Relaxed structures: UFe2Ge2

In UFe2Ge2, every Fe atom was replaced by Co, Ni or Pd. Each began in the structure of UFe2Ge2, and the atoms and the lattice relaxed within its symmetry.

UFe2Ge2 (I4/mmm), spin-polarized, unstable to distortion according to a learned potential, relaxed in rVV10 (our DFT code):
{"group": "I4/mmm", "cell": {"a": 4.087, "c": 9.661}, "sites": [["Fe", "4d", 0, 0.5, 0.25], ["Ge", "4e", 0, 0, 0.3692], ["U", "2a", 0, 0, 0]]}

UFe2Ge2 (I4/mmm), spin-polarized, unstable to distortion according to a learned potential, relaxed in BEEF-vdW (VASP):
{"group": "I4/mmm", "cell": {"a": 4.079, "c": 9.636}, "sites": [["Fe", "4d", 0, 0.5, 0.25], ["Ge", "4e", 0, 0, 0.3691], ["U", "2a", 0, 0, 0]]}

UCo2Ge2 (I4/mmm), spin-polarized, relaxed in PBEsol (our DFT code):
{"group": "I4/mmm", "cell": {"a": 3.966, "c": 9.614}, "sites": [["Co", "4d", 0, 0.5, 0.25], ["Ge", "4e", 0, 0, 0.3719], ["U", "2a", 0, 0, 0]]}

UCo2Ge2 (I4/mmm), spin-polarized, relaxed in rVV10 (our DFT code):
{"group": "I4/mmm", "cell": {"a": 4.107, "c": 9.63}, "sites": [["Co", "4d", 0, 0.5, 0.25], ["Ge", "4e", 0, 0, 0.3696], ["U", "2a", 0, 0, 0]]}

UCo2Ge2 (I4/mmm), spin-polarized, relaxed in r2SCAN (our DFT code) (doubtful):
{"group": "I4/mmm", "cell": {"a": 4.02, "c": 9.914}, "sites": [["Co", "4d", 0, 0.5, 0.25], ["Ge", "4e", 0, 0, 0.3677], ["U", "2a", 0, 0, 0]]}

UCo2Ge2 (I4/mmm), spin-polarized, relaxed in HSE06 (our DFT code) (doubtful):
{"group": "I4/mmm", "cell": {"a": 4.122, "c": 9.406}, "sites": [["Co", "4d", 0, 0.5, 0.25], ["Ge", "4e", 0, 0, 0.3659], ["U", "2a", 0, 0, 0]]}

UNi2Ge2 (I4/mmm), spin-polarized, not the ground state, relaxed in PBEsol (our DFT code):
{"group": "I4/mmm", "cell": {"a": 3.996, "c": 9.634}, "sites": [["Ge", "4e", 0, 0, 0.3738], ["Ni", "4d", 0, 0.5, 0.25], ["U", "2a", 0, 0, 0]]}

UNi2Ge2 (I4/mmm), spin-polarized, not the ground state, relaxed in r2SCAN (our DFT code) (doubtful):
{"group": "I4/mmm", "cell": {"a": 4.004, "c": 10.112}, "sites": [["Ge", "4e", 0, 0, 0.3725], ["Ni", "4d", 0, 0.5, 0.25], ["U", "2a", 0, 0, 0]]}

UNi2Ge2 (I4/mmm), spin-polarized, not the ground state, relaxed in HSE06 (our DFT code):
{"group": "I4/mmm", "cell": {"a": 4.113, "c": 9.429}, "sites": [["Ge", "4e", 0, 0, 0.3682], ["Ni", "4d", 0, 0.5, 0.25], ["U", "2a", 0, 0, 0]]}

UPd2Ge2 (I4/mmm), spin-polarized, not the ground state, relaxed in rVV10 (our DFT code):
{"group": "I4/mmm", "cell": {"a": 4.215, "c": 10.684}, "sites": [["Ge", "4e", 0, 0, 0.3851], ["Pd", "4d", 0, 0.5, 0.25], ["U", "2a", 0, 0, 0]]}

UPd2Ge2 (I4/mmm), spin-polarized, not the ground state, relaxed in BEEF-vdW (VASP):
{"group": "I4/mmm", "cell": {"a": 4.209, "c": 10.664}, "sites": [["Ge", "4e", 0, 0, 0.3852], ["Pd", "4d", 0, 0.5, 0.25], ["U", "2a", 0, 0, 0]]}

UPd2Ge2 (I4/mmm), spin-polarized, not the ground state, relaxed in HSE06 (our DFT code) (doubtful):
{"group": "I4/mmm", "cell": {"a": 4.247, "c": 10.363}, "sites": [["Ge", "4e", 0, 0, 0.3809], ["Pd", "4d", 0, 0.5, 0.25], ["U", "2a", 0, 0, 0]]}
